Relaxed structures: Sr2Cu2ZnO2Se2

In Sr2Cu2ZnO2Se2, every Zn atom was replaced by Mg, Ni, Cd or Hg. Each began in the structure of Sr2Cu2ZnO2Se2, and the atoms and the lattice relaxed within its symmetry.

Sr2Cu2ZnO2Se2 (I4/mmm), relaxed in LDA (VASP):
{"group": "I4/mmm", "cell": {"a": 3.994, "c": 17.856}, "sites": [["Cu", "4d", 0, 0.5, 0.25], ["O", "4c", 0, 0.5, 0], ["Se", "4e", 0, 0, 0.1695], ["Sr", "4e", 0, 0, 0.4108], ["Zn", "2a", 0, 0, 0]]}

Sr2Cu2ZnO2Se2 (I4/mmm), relaxed in rMS-RPBEl (VASP):
{"group": "I4/mmm", "cell": {"a": 4.093, "c": 18.629}, "sites": [["Cu", "4d", 0, 0.5, 0.25], ["O", "4c", 0, 0.5, 0], ["Se", "4e", 0, 0, 0.1715], ["Sr", "4e", 0, 0, 0.4113], ["Zn", "2a", 0, 0, 0]]}

Sr2Cu2ZnO2Se2 (I4/mmm), relaxed in r2SCAN+rVV10 (our DFT code):
{"group": "I4/mmm", "cell": {"a": 4.037, "c": 18.263}, "sites": [["Cu", "4d", 0, 0.5, 0.25], ["O", "4c", 0, 0.5, 0], ["Se", "4e", 0, 0, 0.1694], ["Sr", "4e", 0, 0, 0.4117], ["Zn", "2a", 0, 0, 0]]}

Sr2Cu2ZnO2Se2 (I4/mmm), relaxed in HISS (our DFT code):
{"group": "I4/mmm", "cell": {"a": 4.048, "c": 18.502}, "sites": [["Cu", "4d", 0, 0.5, 0.25], ["O", "4c", 0, 0.5, 0], ["Se", "4e", 0, 0, 0.169], ["Sr", "4e", 0, 0, 0.4131], ["Zn", "2a", 0, 0, 0]]}

Sr2Cu2MgO2Se2 (I4/mmm), relaxed in r2SCAN+rVV10 (our DFT code):
{"group": "I4/mmm", "cell": {"a": 4.047, "c": 18.136}, "sites": [["Cu", "4d", 0, 0.5, 0.25], ["Mg", "2a", 0, 0, 0], ["O", "4c", 0, 0.5, 0], ["Se", "4e", 0, 0, 0.1691], ["Sr", "4e", 0, 0, 0.4118]]}

Sr2Cu2NiO2Se2 (I4/mmm), spin-polarized, relaxed in r2SCAN (our DFT code):
{"group": "I4/mmm", "cell": {"a": 3.922, "c": 19.489}, "sites": [["Cu", "4d", 0, 0.5, 0.25], ["Ni", "2a", 0, 0, 0], ["O", "4c", 0, 0.5, 0], ["Se", "4e", 0, 0, 0.1714], ["Sr", "4e", 0, 0, 0.4144]]}

Sr2Cu2NiO2Se2 (I4/mmm), spin-polarized, relaxed in PBEsol (our DFT code):
{"group": "I4/mmm", "cell": {"a": 3.87, "c": 19.225}, "sites": [["Cu", "4d", 0, 0.5, 0.25], ["Ni", "2a", 0, 0, 0], ["O", "4c", 0, 0.5, 0], ["Se", "4e", 0, 0, 0.1707], ["Sr", "4e", 0, 0, 0.4138]]}

Sr2Cu2NiO2Se2 (I4/mmm), spin-polarized, relaxed in r2SCAN+rVV10 (our DFT code):
{"group": "I4/mmm", "cell": {"a": 3.908, "c": 19.291}, "sites": [["Cu", "4d", 0, 0.5, 0.25], ["Ni", "2a", 0, 0, 0], ["O", "4c", 0, 0.5, 0], ["Se", "4e", 0, 0, 0.1708], ["Sr", "4e", 0, 0, 0.4137]]}

Sr2Cu2CdO2Se2 (I4/mmm), unstable to distortion according to a learned potential, relaxed in PBEsol (our DFT code):
{"group": "I4/mmm", "cell": {"a": 4.244, "c": 17.628}, "sites": [["Cd", "2a", 0, 0, 0], ["Cu", "4d", 0, 0.5, 0.25], ["O", "4c", 0, 0.5, 0], ["Se", "4e", 0, 0, 0.174], ["Sr", "4e", 0, 0, 0.4093]]}

Sr2Cu2CdO2Se2 (I4/mmm), unstable to distortion according to a learned potential, relaxed in r2SCAN+rVV10 (our DFT code):
{"group": "I4/mmm", "cell": {"a": 4.257, "c": 17.752}, "sites": [["Cd", "2a", 0, 0, 0], ["Cu", "4d", 0, 0.5, 0.25], ["O", "4c", 0, 0.5, 0], ["Se", "4e", 0, 0, 0.1736], ["Sr", "4e", 0, 0, 0.4099]]}

Sr2Cu2CdO2Se2 (I4/mmm), unstable to distortion according to a learned potential, relaxed in HSE06 (our DFT code):
{"group": "I4/mmm", "cell": {"a": 4.276, "c": 18.066}, "sites": [["Cd", "2a", 0, 0, 0], ["Cu", "4d", 0, 0.5, 0.25], ["O", "4c", 0, 0.5, 0], ["Se", "4e", 0, 0, 0.173], ["Sr", "4e", 0, 0, 0.4112]]}

Sr2Cu2HgO2Se2 (I4/mmm), unstable to distortion according to a learned potential, relaxed in PBEsol (our DFT code):
{"group": "I4/mmm", "cell": {"a": 4.302, "c": 17.716}, "sites": [["Cu", "4d", 0, 0.5, 0.25], ["Hg", "2a", 0, 0, 0], ["O", "4c", 0, 0.5, 0], ["Se", "4e", 0, 0, 0.1762], ["Sr", "4e", 0, 0, 0.4081]]}

Sr2Cu2HgO2Se2 (I4/mmm), unstable to distortion according to a learned potential, relaxed in LDA (VASP):
{"group": "I4/mmm", "cell": {"a": 4.282, "c": 17.397}, "sites": [["Cu", "4d", 0, 0.5, 0.25], ["Hg", "2a", 0, 0, 0], ["O", "4c", 0, 0.5, 0], ["Se", "4e", 0, 0, 0.1765], ["Sr", "4e", 0, 0, 0.4078]]}

Sr2Cu2HgO2Se2 (I4/mmm), unstable to distortion according to a learned potential, relaxed in rMS-RPBEl (VASP):
{"group": "I4/mmm", "cell": {"a": 4.377, "c": 18.238}, "sites": [["Cu", "4d", 0, 0.5, 0.25], ["Hg", "2a", 0, 0, 0], ["O", "4c", 0, 0.5, 0], ["Se", "4e", 0, 0, 0.1783], ["Sr", "4e", 0, 0, 0.4082]]}

Sr2Cu2HgO2Se2 (I4/mmm), unstable to distortion according to a learned potential, relaxed in r2SCAN+rVV10 (our DFT code):
{"group": "I4/mmm", "cell": {"a": 4.315, "c": 17.847}, "sites": [["Cu", "4d", 0, 0.5, 0.25], ["Hg", "2a", 0, 0, 0], ["O", "4c", 0, 0.5, 0], ["Se", "4e", 0, 0, 0.1759], ["Sr", "4e", 0, 0, 0.4089]]}

Sr2Cu2HgO2Se2 (I4/mmm), unstable to distortion according to a learned potential, relaxed in HISS (our DFT code):
{"group": "I4/mmm", "cell": {"a": 4.319, "c": 18.108}, "sites": [["Cu", "4d", 0, 0.5, 0.25], ["Hg", "2a", 0, 0, 0], ["O", "4c", 0, 0.5, 0], ["Se", "4e", 0, 0, 0.1748], ["Sr", "4e", 0, 0, 0.4109]]}

Sr2Cu2HgO2Se2 (I4/mmm), unstable to distortion according to a learned potential, relaxed in HSE06 (our DFT code):
{"group": "I4/mmm", "cell": {"a": 4.334, "c": 18.124}, "sites": [["Cu", "4d", 0, 0.5, 0.25], ["Hg", "2a", 0, 0, 0], ["O", "4c", 0, 0.5, 0], ["Se", "4e", 0, 0, 0.175], ["Sr", "4e", 0, 0, 0.4103]]}

Sr2Cu2CdO2Se2 (I4/mmm), held on the lattice of Sr2Cu2ZnO2Se2, relaxed in r2SCAN (our DFT code):
{"group": "I4/mmm", "cell": {"a": 4.051, "c": 18.439}, "sites": [["Cd", "2a", 0, 0, 0], ["Cu", "4d", 0, 0.5, 0.25], ["O", "4c", 0, 0.5, 0], ["Se", "4e", 0, 0, 0.1711], ["Sr", "4e", 0, 0, 0.4108]]}

Sr2Cu2CdO2Se2 (I4/mmm), held on the lattice of Sr2Cu2ZnO2Se2, relaxed in PBEsol (our DFT code):
{"group": "I4/mmm", "cell": {"a": 4.029, "c": 18.086}, "sites": [["Cd", "2a", 0, 0, 0], ["Cu", "4d", 0, 0.5, 0.25], ["O", "4c", 0, 0.5, 0], ["Se", "4e", 0, 0, 0.1709], ["Sr", "4e", 0, 0, 0.4096]]}

Sr2Cu2CdO2Se2 (I4/mmm), held on the lattice of Sr2Cu2ZnO2Se2, relaxed in r2SCAN+rVV10 (our DFT code):
{"group": "I4/mmm", "cell": {"a": 4.038, "c": 18.262}, "sites": [["Cd", "2a", 0, 0, 0], ["Cu", "4d", 0, 0.5, 0.25], ["O", "4c", 0, 0.5, 0], ["Se", "4e", 0, 0, 0.1707], ["Sr", "4e", 0, 0, 0.4104]]}

Sr2Cu2CdO2Se2 (I4/mmm), held on the lattice of Sr2Cu2ZnO2Se2, relaxed in HSE06 (our DFT code):
{"group": "I4/mmm", "cell": {"a": 4.063, "c": 18.508}, "sites": [["Cd", "2a", 0, 0, 0], ["Cu", "4d", 0, 0.5, 0.25], ["O", "4c", 0, 0.5, 0], ["Se", "4e", 0, 0, 0.1704], ["Sr", "4e", 0, 0, 0.4116]]}
